Relaxed structures: SiGe

One point defect at a time was put into SiGe: Si vacancy (site 3 of 4); Ge vacancy (site 3 of 4); Si-on-Ge antisite (site 3 of 4). The perfect cell has 32 atoms. Its lattice was held, and the atoms relaxed.

A neutral Si vacancy (site 3 of 4) in SiGe (Pm), 32-atom cell, relaxed in PBEsol (GPAW):
31
Lattice="0 7.8688 0 4.5398 3.9344 -6.4167 -9.0574 0 -6.4055" pbc="T T T"
Ge -2.213 3.934 -11.163
Si -5.639 5.91 -11.057
Ge -2.239 7.869 -11.078
Si -5.639 9.827 -11.057
Si -4.54 3.934 -10.36
Si -1.081 5.894 -10.313
Si -1.081 9.843 -10.313
Ge -4.536 7.869 -10.061
Si -7.83 1.908 -7.952
Si -1.226 5.941 -7.952
Si -7.83 5.961 -7.952
Si -1.226 9.796 -7.952
Ge -4.453 3.934 -7.927
Ge 2.234 3.934 -7.932
Ge -6.446 7.869 -7.253
Ge -6.812 3.934 -7.165
Ge -0.121 3.934 -7.152
Ge -3.588 6.188 -7.241
Ge -0.006 7.869 -7.164
Ge -3.588 9.55 -7.241
Ge 3.477 5.889 -7.103
Ge 3.477 9.849 -7.103
Si -3.408 1.936 -4.767
Si -3.408 5.933 -4.767
Ge -0.015 3.934 -4.701
Ge 0.012 7.869 -4.7
Si -2.322 3.934 -4.012
Si 1.162 1.977 -3.91
Si 1.162 5.892 -3.91
Si -2.29 7.869 -3.94
Ge -2.218 3.934 -1.586

A neutral Ge vacancy (site 3 of 4) in SiGe (Pm), 32-atom cell, relaxed in PBEsol (GPAW):
31
Lattice="0 7.8688 0 4.5398 3.9344 -6.4167 -9.0574 0 -6.4055" pbc="T T T"
Ge -2.266 3.936 -11.228
Si -5.643 5.902 -11.19
Ge -2.266 7.867 -11.228
Si -5.625 9.836 -11.112
Si -4.528 3.966 -10.36
Si -1.146 5.902 -10.38
Si -4.528 7.837 -10.36
Si -7.799 1.967 -8.056
Si -1.514 5.902 -8.011
Si -1.142 9.836 -8.029
Ge -4.229 4.281 -7.914
Ge -4.229 7.522 -7.914
Ge -6.678 3.986 -7.275
Ge -0.133 4.009 -7.261
Ge -6.678 7.817 -7.275
Ge -0.133 7.794 -7.261
Ge -3.437 1.967 -7.238
Ge 3.394 9.836 -7.159
Si -3.438 5.902 -4.869
Si -3.418 1.967 -4.782
Ge -0.011 3.937 -4.795
Ge -0.011 7.866 -4.795
Si -2.324 3.955 -4.069
Si -2.324 7.848 -4.069
Si -5.654 5.902 -4.009
Si 1.156 5.902 -4.004
Si 1.164 9.836 -4.01
Ge -2.308 0.017 -1.632
Ge -2.308 3.917 -1.632
Si 1.129 5.902 -1.639
Ge -1.044 1.967 -0.814

A neutral Si-on-Ge antisite (site 3 of 4) in SiGe (Pm), 32-atom cell, relaxed in PBEsol (GPAW):
32
Lattice="0 7.8688 0 4.5398 3.9344 -6.4167 -9.0574 0 -6.4055" pbc="T T T"
Ge -2.253 3.934 -11.192
Si -5.653 5.902 -11.191
Ge -2.253 7.869 -11.192
Si -5.648 9.836 -11.176
Si -4.544 3.94 -10.429
Si -1.101 5.902 -10.396
Si -4.544 7.864 -10.429
Ge -4.504 3.962 -8.028
Si -1.162 5.902 -8.032
Ge -4.504 7.841 -8.028
Si -1.12 9.836 -8.048
Ge -3.365 1.967 -7.193
Ge -6.809 3.94 -7.228
Ge -0.026 3.94 -7.233
Si -3.366 5.902 -7.193
Ge -6.809 7.863 -7.228
Ge -0.026 7.863 -7.233
Ge 3.427 9.836 -7.192
Si -3.395 1.967 -4.772
Ge 0.006 3.933 -4.78
Si -3.393 5.902 -4.817
Ge 0.006 7.87 -4.78
Si 1.165 1.967 -3.99
Si -2.29 3.939 -4.033
Si -5.631 5.902 -3.993
Si 1.162 5.902 -3.992
Si -2.29 7.864 -4.033
Si 1.148 1.967 -1.633
Ge -2.269 3.934 -1.634
Si 1.131 5.902 -1.633
Ge -2.269 7.869 -1.634
Ge -1.102 1.967 -0.789
